Relaxed structures: Mg2Zn3O5

In Mg2Zn3O5 at 12 GPa, every Zn atom was replaced by Co, Cu or Cd. Each began in the structure of Mg2Zn3O5, and the atoms and the lattice relaxed at 12 GPa within its symmetry.

Mg2Co3O5 (I-4m2), at 12 GPa, spin-polarized, relaxed in PBE (Quantum ESPRESSO):
{"group": "I-4m2", "cell": {"a": 3.249, "c": 20.697}, "sites": [["Co", "2a", 0, 0, 0], ["Co", "4e", 0, 0, 0.2019], ["Mg", "4e", 0, 0, 0.3994], ["O", "2d", 0, 0.5, 0.75], ["O", "4f", 0, 0.5, 0.1513], ["O", "4f", 0, 0.5, 0.5495]]}

Mg2Cu3O5 (I-4m2), at 12 GPa, relaxed in PBE (Quantum ESPRESSO):
{"group": "I-4m2", "cell": {"a": 3.591, "c": 15.448}, "sites": [["Cu", "2b", 0, 0, 0.5], ["Cu", "4e", 0, 0, 0.3022], ["Mg", "4e", 0, 0, 0.0995], ["O", "2c", 0, 0.5, 0.25], ["O", "4f", 0, 0.5, 0.0389], ["O", "4f", 0, 0.5, 0.6522]]}

Mg2Cd3O5 (I-4m2), at 12 GPa, relaxed in PBE (Quantum ESPRESSO):
{"group": "I-4m2", "cell": {"a": 3.322, "c": 24.539}, "sites": [["Cd", "2b", 0, 0, 0.5], ["Cd", "4e", 0, 0, 0.3059], ["Mg", "4e", 0, 0, 0.0971], ["O", "2c", 0, 0.5, 0.25], ["O", "4f", 0, 0.5, 0.0562], ["O", "4f", 0, 0.5, 0.6379]]}
